Relaxed structures: Sc3Te2Se2

In Sc3Te2Se2, one Sc atom in 12 (next to 3 Se and 3 Te) was replaced by Ga or Y. All runs used one cell of 28 atoms, in which the atoms and the lattice relaxed.

Sc3Te2Se2 (P-1), relaxed in r2SCAN:
{"group": "P-1", "cell": {"a": 3.928, "b": 6.832, "c": 7.017, "alpha": 81.49, "beta": 90.0, "gamma": 73.31}, "sites": [["Sc", "1a", 0, 0, 0], ["Sc", "2i", 0.2457, 0.5083, 0.7597], ["Se", "2i", 0.3732, 0.2539, 0.1104], ["Te", "2i", 0.1209, 0.7588, 0.3787]]}

Sc3Te2Se2 (P-1), relaxed in PBEsol:
{"group": "P-1", "cell": {"a": 3.861, "b": 6.723, "c": 6.888, "alpha": 81.43, "beta": 89.99, "gamma": 73.34}, "sites": [["Sc", "1a", 0, 0, 0], ["Sc", "2i", 0.2484, 0.5031, 0.762], ["Se", "2i", 0.3747, 0.2509, 0.1173], ["Te", "2i", 0.118, 0.7649, 0.3834]]}

Sc3Te2Se2 (P-1), relaxed in HSE06:
{"group": "P-1", "cell": {"a": 3.913, "b": 6.806, "c": 6.991, "alpha": 98.55, "beta": 90.01, "gamma": 106.7}, "sites": [["Sc", "1a", 0, 0, 0], ["Sc", "2i", 0.2457, 0.4919, 0.7602], ["Se", "2i", 0.3734, 0.7464, 0.1114], ["Te", "2i", 0.1207, 0.2408, 0.3788]]}

Ga substituting for Sc (next to 3 Se and 3 Te) in Sc3Te2Se2 (P-1), 1 in 12, relaxed in r2SCAN:
28
Lattice="-6.5274 -5.9356 0.0202 -5.4068 1.9793 -6.9979 7.6495 -1.9795 -7.0383" pbc="T T T"
Se 0.452 -1.969 -13.274
Sc -1.236 -3.966 -12.325
Te -3.106 -5.937 -11.468
Te -3.119 -1.99 -11.353
Te -0.041 -3.908 -9.666
Te -0.014 0.008 -9.637
Ga -1.839 -5.938 -8.852
Sc -8.445 -3.962 -8.676
Sc -1.93 -1.973 -8.686
Se -3.623 -0.001 -7.782
Se -3.658 -3.883 -7.679
Se 2.864 -2.052 -7.692
Sc -5.372 -5.937 -6.991
Sc 1.096 -4.001 -7.002
Sc -5.41 -1.948 -6.981
Se -0.653 -1.979 -6.254
Se -0.676 -5.943 -6.245
Se -7.176 -3.958 -6.237
Sc -2.36 -3.962 -5.313
Sc 4.17 -1.981 -5.329
Sc -2.363 0.014 -5.324
Te -4.245 -5.938 -4.342
Te -4.242 -1.966 -4.344
Te -1.169 -0.055 -2.669
Te -1.173 -3.957 -2.621
Sc -3.075 -1.975 -1.671
Se -4.748 -3.958 -0.758
Sc -6.544 -5.921 -0.014

Ga substituting for Sc (next to 3 Se and 3 Te) in Sc3Te2Se2 (P-1), 1 in 12, relaxed in PBEsol:
28
Lattice="-6.4189 -5.8315 0.0142 -5.3228 1.9444 -6.8689 7.5156 -1.9441 -6.8967" pbc="T T T"
Se 0.449 -1.935 -12.969
Sc -1.254 -3.891 -12.126
Te -3.1 -5.83 -11.201
Te -3.129 -1.961 -11.109
Te -0.018 -3.84 -9.514
Te 0.032 0.007 -9.484
Ga -1.772 -5.83 -8.67
Sc -8.282 -3.892 -8.502
Sc -1.882 -1.924 -8.501
Se -3.59 0.001 -7.688
Se -3.585 -3.852 -7.588
Se 2.831 -1.975 -7.596
Sc 1.085 -3.912 -6.867
Sc -5.326 -1.925 -6.854
Sc -5.307 -5.83 -6.847
Se -0.685 -5.836 -6.13
Se -7.052 -3.888 -6.072
Se -0.638 -1.947 -6.085
Sc -2.358 0.007 -5.257
Sc -2.36 -3.886 -5.21
Sc 4.064 -1.951 -5.218
Te -4.229 -5.835 -4.219
Te -4.228 -1.927 -4.23
Te -1.1 -3.889 -2.605
Te -1.124 -0.049 -2.647
Sc -3 -1.957 -1.621
Se -4.69 -3.892 -0.798
Sc -0.011 0.002 -0.028

Ga substituting for Sc (next to 3 Se and 3 Te) in Sc3Te2Se2 (P-1), 1 in 12, relaxed in HSE06:
28
Lattice="-6.5061 -5.9229 0.0315 -5.378 1.9761 -6.9842 7.6385 -1.9772 -7.0476" pbc="T T T"
Se 0.473 -1.964 -13.269
Sc -1.207 -3.959 -12.313
Te -3.081 -5.926 -11.486
Te -3.083 -1.986 -11.346
Te -0.011 -3.887 -9.662
Te -0.002 0.011 -9.62
Ga -1.847 -5.926 -8.836
Sc -1.908 -1.975 -8.679
Sc -8.407 -3.953 -8.65
Se -3.595 -0.004 -7.777
Se -3.643 -3.863 -7.658
Se 2.858 -2.062 -7.679
Sc -5.339 -5.924 -6.977
Sc 1.1 -4.01 -7.001
Sc -5.385 -1.93 -6.962
Se -0.639 -1.975 -6.253
Se -0.649 -5.932 -6.21
Se -7.139 -3.95 -6.219
Sc -2.338 -3.957 -5.307
Sc 4.175 -1.979 -5.334
Sc -2.348 0.019 -5.318
Te -4.218 -5.927 -4.337
Te -4.214 -1.963 -4.339
Te -1.151 -0.068 -2.675
Te -1.168 -3.95 -2.609
Sc -3.06 -1.965 -1.667
Se -4.726 -3.946 -0.753
Sc -6.527 -5.906 -0.023

Y substituting for Sc (next to 3 Se and 3 Te) in Sc3Te2Se2 (P-1), 1 in 12, relaxed in r2SCAN:
28
Lattice="-6.5592 -5.9223 -0.0021 -5.4571 1.975 -6.9791 7.6636 -1.9757 -6.9754" pbc="T T T"
Se 0.409 -1.969 -13.198
Sc -1.276 -3.943 -12.285
Te -3.206 -5.928 -11.409
Te -3.177 -1.978 -11.312
Te -0.005 -3.862 -9.643
Te -0.065 0.017 -9.596
Y -1.975 -5.922 -8.69
Sc -1.967 -1.956 -8.653
Sc -8.536 -3.946 -8.65
Se -3.669 -0.002 -7.751
Se -3.703 -3.897 -7.702
Se 2.859 -2.022 -7.695
Sc 1.089 -3.971 -6.965
Sc -5.475 -1.951 -6.963
Sc 1.084 0.003 -6.955
Se -7.251 -3.943 -6.211
Se -0.687 -1.979 -6.215
Se -0.655 -5.932 -6.142
Sc -2.374 -3.943 -5.284
Sc 4.182 -1.983 -5.277
Sc -2.38 -0.006 -5.32
Te -4.271 -5.922 -4.34
Te -4.275 -1.973 -4.342
Te -1.118 -0.086 -2.69
Te -1.174 -3.961 -2.624
Sc -3.078 -1.993 -1.679
Se -4.774 -3.948 -0.771
Sc -0.015 -0.003 -0.052

Y substituting for Sc (next to 3 Se and 3 Te) in Sc3Te2Se2 (P-1), 1 in 12, relaxed in PBEsol:
28
Lattice="-6.4582 -5.8203 -0.0014 -5.3742 1.943 -6.847 7.5468 -1.9423 -6.8426" pbc="T T T"
Se 0.413 -1.933 -12.899
Sc -1.288 -3.876 -12.061
Te -3.204 -5.826 -11.157
Te -3.175 -1.943 -11.066
Te 0.044 -3.787 -9.493
Te -0.023 0.018 -9.448
Y -1.899 -5.821 -8.508
Sc -8.377 -3.876 -8.47
Sc -1.909 -1.923 -8.473
Se -3.658 -3.829 -7.604
Se 2.802 -1.986 -7.597
Se -3.627 0.001 -7.649
Sc -5.383 -5.816 -6.831
Sc 1.07 -3.905 -6.833
Sc -5.392 -1.915 -6.832
Se -0.663 -1.942 -6.053
Se -0.63 -5.832 -5.969
Se -7.127 -3.875 -6.049
Sc -2.366 -3.875 -5.202
Sc 4.084 -1.948 -5.193
Sc -2.376 -0.001 -5.231
Te -4.25 -5.818 -4.227
Te -4.252 -1.94 -4.229
Te -1.053 -0.092 -2.675
Te -1.113 -3.892 -2.606
Sc -3.001 -1.957 -1.63
Se -4.713 -3.881 -0.799
Sc -0.018 -0.003 -0.05

Y substituting for Sc (next to 3 Se and 3 Te) in Sc3Te2Se2 (P-1), 1 in 12, relaxed in HSE06:
28
Lattice="-6.5349 -5.9014 0.0002 -5.4336 1.9671 -6.9495 7.6373 -1.9685 -6.9513" pbc="T T T"
Se 0.413 -1.962 -13.139
Sc -1.269 -3.931 -12.237
Te -3.194 -5.908 -11.361
Te -3.162 -1.972 -11.266
Te 0.005 -3.846 -9.608
Te -0.061 0.016 -9.559
Y -1.96 -5.902 -8.65
Sc -8.501 -3.932 -8.609
Sc -1.956 -1.953 -8.615
Se -3.689 -3.881 -7.678
Se 2.848 -2.017 -7.674
Se -3.654 -0.003 -7.725
Sc 1.084 -3.958 -6.94
Sc -5.451 -1.946 -6.933
Sc 1.087 0.002 -6.931
Se -7.221 -3.93 -6.179
Se -0.68 -1.971 -6.185
Se -0.646 -5.912 -6.104
Sc -2.362 -3.93 -5.27
Sc 4.167 -1.975 -5.265
Sc -2.371 -0.005 -5.299
Te -4.255 -5.9 -4.323
Te -4.258 -1.967 -4.323
Te -1.106 -0.09 -2.682
Te -1.169 -3.946 -2.613
Sc -3.065 -1.982 -1.667
Se -4.758 -3.934 -0.772
Sc -0.018 -0.001 -0.051
